Relaxed structures: Sr2CrO4Cl

In Sr2CrO4Cl, one Cl atom in 4 was replaced by Se, Br or Te. All runs used one cell of 32 atoms, in which the atoms and the lattice relaxed.

Sr2CrO4Cl (Pbcm), spin-polarized, relaxed in PBEsol:
{"group": "Pbcm", "cell": {"a": 6.469, "b": 7.434, "c": 11.335}, "sites": [["Cl", "4d", 0.0148, 0.1816, 0.75], ["Cr", "4c", 0.3741, 0.25, 0], ["O", "8e", 0.2157, 0.0754, 0.0322], ["O", "8e", 0.4673, 0.7282, 0.6189], ["Sr", "4c", 0.1233, 0.75, 0], ["Sr", "4d", 0.3625, 0.0358, 0.25]]}

Se substituting for Cl in Sr2CrO4Cl (Pbcm), 1 in 4, spin-polarized, relaxed in PBEsol:
32
Lattice="6.4634 -0.0184 0 -0.0209 7.447 0 0 0 11.3084" pbc="T T T"
Cr 3.991 5.566 0.004
Sr 5.714 1.801 0.111
Sr 0.736 5.447 0.182
O 1.43 0.495 0.298
O 4.952 4.23 0.31
O 3.483 1.939 1.306
O 2.99 5.765 1.348
Sr 2.284 0.327 2.827
Se 0.458 2.971 2.827
Sr 3.965 3.918 2.827
Cl 6.087 6.513 2.827
O 3.483 1.939 4.348
O 2.99 5.765 4.306
O 4.952 4.23 5.344
O 1.43 0.495 5.356
Sr 5.714 1.801 5.543
Sr 0.736 5.447 5.472
Cr 2.444 1.8 5.68
Cr 3.991 5.566 5.65
O 5.035 6.836 5.98
O 1.452 3.107 6.071
O 3.46 1.622 7.014
O 2.99 5.401 6.989
Cl 0.04 1.431 8.481
Sr 2.326 3.421 8.481
Cl 6.407 5.117 8.481
Sr 4.156 7.143 8.481
O 3.46 1.622 9.949
O 2.99 5.401 9.973
O 1.452 3.107 10.891
O 5.035 6.836 10.983
Cr 2.444 1.8 11.283

Br substituting for Cl in Sr2CrO4Cl (Pbcm), 1 in 4, spin-polarized, relaxed in PBEsol:
32
Lattice="6.4588 -0.0203 0 -0.0231 7.4401 0 0 0 11.3494" pbc="T T T"
Sr 0.759 5.558 0.02
O 1.394 0.545 0.359
O 5.028 4.258 0.363
O 3.47 1.979 1.335
O 2.972 5.715 1.344
Sr 2.387 0.229 2.837
Br 0.333 2.668 2.837
Sr 4.026 3.965 2.837
Cl 6.229 6.259 2.837
O 3.47 1.979 4.34
O 2.972 5.715 4.331
O 1.394 0.545 5.316
O 5.028 4.258 5.312
Cr 2.423 1.838 5.679
Sr 5.664 1.833 5.701
Sr 0.759 5.558 5.654
Cr 4.006 5.557 5.678
O 5.034 6.851 6.048
O 1.403 3.137 6.057
O 3.443 1.672 7.03
O 2.981 5.402 7.024
Cl 0.104 1.316 8.512
Sr 2.329 3.433 8.512
Cl 6.326 5.014 8.512
Sr 4.084 7.143 8.512
O 3.443 1.672 9.994
O 2.981 5.402 10
O 1.403 3.137 10.967
O 5.034 6.851 10.976
Cr 2.423 1.838 11.345
Sr 5.664 1.833 11.323
Cr 4.006 5.557 11.346

Te substituting for Cl in Sr2CrO4Cl (Pbcm), 1 in 4, spin-polarized, relaxed in PBEsol:
32
Lattice="6.4831 -0.0297 0 -0.0337 7.4705 0 0 0 11.3711" pbc="T T T"
Sr 5.708 1.788 0.039
Sr 0.733 5.479 0.15
O 1.425 0.498 0.299
O 4.953 4.231 0.284
O 3.506 1.925 1.292
O 3.002 5.782 1.334
Sr 2.364 0.274 2.843
Te 0.552 3.13 2.843
Sr 3.887 3.93 2.843
Cl 6.083 6.61 2.843
O 3.506 1.925 4.394
O 3.002 5.782 4.352
O 1.425 0.498 5.386
O 4.953 4.231 5.402
Sr 0.733 5.479 5.536
Sr 5.708 1.788 5.647
Cr 2.443 1.798 5.715
Cr 3.998 5.568 5.7
O 5.038 6.84 6.04
O 1.452 3.103 6.134
O 2.989 5.4 7.035
O 3.456 1.609 7.056
Cl 0.028 1.407 8.528
Sr 2.327 3.41 8.528
Cl 6.415 5.106 8.528
Sr 4.129 7.147 8.528
O 3.456 1.609 10
O 2.989 5.4 10.022
O 1.452 3.103 10.923
O 5.038 6.84 11.016
Cr 2.443 1.798 11.342
Cr 3.998 5.568 11.356
